Relaxed structures: TiO2

Films of TiO2 with (100) faces were cut to different thicknesses. Each has the bulk's composition, and bare surfaces. The in-plane lattice was held at the bulk's, and all atoms relaxed.

The (100) surface of TiO2 (Pbcn), 4.6 Å film, relaxed in PBE (VASP):
12
Lattice="4.9306 0 0 0 5.5754 0 0 0 17.3867" pbc="T T F"
O 2.991 3.682 6.513
O 0.526 4.681 6.513
Ti 1.58 3.583 7.599
Ti 4.046 4.78 7.599
O 4.733 0.719 8.683
O 2.267 2.069 8.683
O 4.733 3.506 8.704
O 2.267 4.857 8.704
Ti 1.58 0.795 9.787
Ti 4.046 1.993 9.787
O 2.991 0.894 10.874
O 0.526 1.894 10.874

The (100) surface of TiO2 (Pbcn), 6.9 Å film, relaxed in PBE (VASP):
18
Lattice="4.9306 0 0 0 5.5754 0 0 0 19.678" pbc="T T F"
O 3.073 3.663 6.519
O 0.608 4.7 6.519
Ti 1.659 3.563 7.596
Ti 4.125 4.8 7.596
O 4.788 3.452 8.636
O 2.322 4.911 8.636
O 4.771 0.745 8.757
O 2.306 2.043 8.757
Ti 1.458 0.634 9.839
Ti 3.923 2.154 9.839
O 3.075 0.745 10.921
O 0.609 2.043 10.921
O 3.059 3.452 11.042
O 0.593 4.911 11.042
Ti 1.256 3.563 12.082
Ti 3.722 4.8 12.082
O 4.773 3.663 13.159
O 2.308 4.7 13.159

The (100) surface of TiO2 (Pbcn), 9.2 Å film, relaxed in PBE (VASP):
24
Lattice="4.9306 0 0 0 5.5754 0 0 0 21.9693" pbc="T T F"
O 3.041 3.667 6.516
O 0.576 4.696 6.516
Ti 1.63 3.556 7.593
Ti 4.095 4.807 7.593
O 4.756 3.447 8.63
O 2.291 4.916 8.63
O 4.751 0.735 8.758
O 2.286 2.053 8.758
Ti 1.347 0.55 9.85
Ti 3.813 2.238 9.85
O 3.082 0.725 10.89
O 0.617 2.063 10.89
O 3.082 3.512 11.079
O 0.617 4.851 11.079
Ti 1.347 3.338 12.119
Ti 3.813 5.025 12.119
O 4.751 3.523 13.211
O 2.286 4.84 13.211
O 4.756 0.659 13.339
O 2.291 2.129 13.339
Ti 1.63 0.768 14.376
Ti 4.095 2.02 14.376
O 3.041 0.879 15.454
O 0.576 1.909 15.454
